Relaxed structures: Ga2AsSb

In Ga2AsSb, one Ga atom in 16 (next to 4 Sb) was replaced by Al or Ge. All runs used one cell of 32 atoms, in which the atoms and the lattice relaxed.

Ga2AsSb (P3m1), relaxed in r2SCAN (VASP):
{"group": "P3m1", "cell": {"a": 4.17, "c": 13.732}, "sites": [["As", "1b", "1/3", "2/3", 0.0559], ["As", "1c", "2/3", "1/3", 0.8197], ["Ga", "1b", "1/3", "2/3", 0.235], ["Ga", "1b", "1/3", "2/3", 0.7648], ["Ga", "1c", "2/3", "1/3", 0.0001], ["Ga", "1c", "2/3", "1/3", 0.4993], ["Sb", "1b", "1/3", "2/3", 0.5703], ["Sb", "1c", "2/3", "1/3", 0.3068]]}

Ga2AsSb (P3m1), relaxed in SG4 (VASP):
{"group": "P3m1", "cell": {"a": 4.154, "c": 13.646}, "sites": [["As", "1b", "1/3", "2/3", 0.0549], ["As", "1c", "2/3", "1/3", 0.8193], ["Ga", "1b", "1/3", "2/3", 0.2343], ["Ga", "1b", "1/3", "2/3", 0.7658], ["Ga", "1c", "2/3", "1/3", 0.0005], ["Ga", "1c", "2/3", "1/3", 0.4993], ["Sb", "1b", "1/3", "2/3", 0.571], ["Sb", "1c", "2/3", "1/3", 0.3068]]}

Al substituting for Ga (next to 4 Sb) in Ga2AsSb (P3m1), 1 in 16, relaxed in r2SCAN (VASP):
{"group": "P3m1", "cell": {"a": 8.343, "c": 13.744}, "sites": [["Al", "1a", 0, 0, 0.5011], ["As", "1a", 0, 0, 0.1803], ["As", "1c", "2/3", "1/3", 0.9437], ["As", "3d", 0.1668, 0.3335, 0.9443], ["As", "3d", 0.5001, 0.0003, 0.1802], ["Ga", "1a", 0, 0, 0.0001], ["Ga", "1c", "2/3", "1/3", 0.2357], ["Ga", "1c", "2/3", "1/3", 0.7646], ["Ga", "3d", 0.0005, 0.5003, 0.5004], ["Ga", "3d", 0.1669, 0.3338, 0.2349], ["Ga", "3d", 0.1669, 0.3338, 0.7654], ["Ga", "3d", 0.5001, 0.0002, 0], ["Sb", "1a", 0, 0, 0.6945], ["Sb", "1c", "2/3", "1/3", 0.43], ["Sb", "3d", 0.0002, 0.5001, 0.6931], ["Sb", "3d", 0.167, 0.3341, 0.429]]}

Al substituting for Ga (next to 4 Sb) in Ga2AsSb (P3m1), 1 in 16, relaxed in PBEsol (VASP):
{"group": "P3m1", "cell": {"a": 8.327, "c": 13.694}, "sites": [["Al", "1a", 0, 0, 0.5013], ["As", "1a", 0, 0, 0.1806], ["As", "1c", "2/3", "1/3", 0.9443], ["As", "3d", 0.1668, 0.3336, 0.9451], ["As", "3d", 0.5002, 0.0004, 0.1805], ["Ga", "1a", 0, 0, 0.9996], ["Ga", "1c", "2/3", "1/3", 0.2351], ["Ga", "1c", "2/3", "1/3", 0.7649], ["Ga", "3d", 0.0006, 0.5003, 0.5004], ["Ga", "3d", 0.1669, 0.3338, 0.2341], ["Ga", "3d", 0.167, 0.334, 0.766], ["Ga", "3d", 0.5002, 0.0003, 0.9996], ["Sb", "1a", 0, 0, 0.6949], ["Sb", "1c", "2/3", "1/3", 0.4297], ["Sb", "3d", 0.0003, 0.5002, 0.693], ["Sb", "3d", 0.1672, 0.3343, 0.4284]]}

Al substituting for Ga (next to 4 Sb) in Ga2AsSb (P3m1), 1 in 16, relaxed in SG4 (VASP):
{"group": "P3m1", "cell": {"a": 8.31, "c": 13.66}, "sites": [["Al", "1a", 0, 0, 0.5013], ["As", "1a", 0, 0, 0.1806], ["As", "1c", "2/3", "1/3", 0.9446], ["As", "3d", 0.1668, 0.3336, 0.9455], ["As", "3d", 0.5002, 0.0004, 0.1805], ["Ga", "1a", 0, 0, 0.9995], ["Ga", "1c", "2/3", "1/3", 0.2347], ["Ga", "1c", "2/3", "1/3", 0.7653], ["Ga", "3d", 0.0006, 0.5003, 0.5004], ["Ga", "3d", 0.1669, 0.3337, 0.2337], ["Ga", "3d", 0.167, 0.3341, 0.7663], ["Ga", "3d", 0.5001, 0.0003, 0.9995], ["Sb", "1a", 0, 0, 0.695], ["Sb", "1c", "2/3", "1/3", 0.4294], ["Sb", "3d", 0.0003, 0.5001, 0.693], ["Sb", "3d", 0.1671, 0.3342, 0.4282]]}

Ge substituting for Ga (next to 4 Sb) in Ga2AsSb (P3m1), 1 in 16, relaxed in r2SCAN (VASP):
{"group": "P3m1", "cell": {"a": 8.358, "c": 13.737}, "sites": [["As", "1a", 0, 0, 0.181], ["As", "1c", "2/3", "1/3", 0.9452], ["As", "3d", 0.1665, 0.333, 0.9446], ["As", "3d", 0.5002, 0.0003, 0.1801], ["Ga", "1a", 0, 0, 0.9999], ["Ga", "1c", "2/3", "1/3", 0.2333], ["Ga", "1c", "2/3", "1/3", 0.7663], ["Ga", "3d", 0.167, 0.334, 0.2331], ["Ga", "3d", 0.1673, 0.3346, 0.7651], ["Ga", "3d", 0.5001, 0.0002, 0.9994], ["Ga", "3d", 0.5021, 0.0042, 0.5029], ["Ge", "1a", 0, 0, 0.4977], ["Sb", "1a", 0, 0, 0.695], ["Sb", "1c", "2/3", "1/3", 0.4281], ["Sb", "3d", 0.1708, 0.3416, 0.4283], ["Sb", "3d", 0.5004, 0.0009, 0.6949]]}

Ge substituting for Ga (next to 4 Sb) in Ga2AsSb (P3m1), 1 in 16, relaxed in PBEsol (VASP):
{"group": "P3m1", "cell": {"a": 8.339, "c": 13.68}, "sites": [["As", "1a", 0, 0, 0.1814], ["As", "1c", "2/3", "1/3", 0.9463], ["As", "3d", 0, 0.5, 0.1804], ["As", "3d", 0.1664, 0.3327, 0.9448], ["Ga", "1a", 0, 0, 0.9998], ["Ga", "1c", "2/3", "1/3", 0.2323], ["Ga", "1c", "2/3", "1/3", 0.7671], ["Ga", "3d", 0.0003, 0.5001, 0.9991], ["Ga", "3d", 0.1669, 0.3339, 0.2331], ["Ga", "3d", 0.1672, 0.3344, 0.7648], ["Ga", "3d", 0.5026, 0.0052, 0.5031], ["Ge", "1a", 0, 0, 0.4969], ["Sb", "1a", 0, 0, 0.6941], ["Sb", "1c", "2/3", "1/3", 0.4272], ["Sb", "3d", 0.1713, 0.3426, 0.4284], ["Sb", "3d", 0.5007, 0.0013, 0.6951]]}

Ge substituting for Ga (next to 4 Sb) in Ga2AsSb (P3m1), 1 in 16, relaxed in SG4 (VASP):
{"group": "P3m1", "cell": {"a": 8.322, "c": 13.644}, "sites": [["As", "1a", 0, 0, 0.1817], ["As", "1c", "2/3", "1/3", 0.9469], ["As", "3d", 0.0002, 0.5001, 0.1804], ["As", "3d", 0.1663, 0.3325, 0.9451], ["Ga", "1a", 0, 0, 0], ["Ga", "1c", "2/3", "1/3", 0.2316], ["Ga", "1c", "2/3", "1/3", 0.7678], ["Ga", "3d", 0.0004, 0.5002, 0.9991], ["Ga", "3d", 0.167, 0.334, 0.765], ["Ga", "3d", 0.167, 0.334, 0.2329], ["Ga", "3d", 0.5028, 0.0057, 0.5033], ["Ge", "1a", 0, 0, 0.4961], ["Sb", "1a", 0, 0, 0.6933], ["Sb", "1c", "2/3", "1/3", 0.4265], ["Sb", "3d", 0.1716, 0.3431, 0.4282], ["Sb", "3d", 0.5007, 0.0015, 0.6953]]}
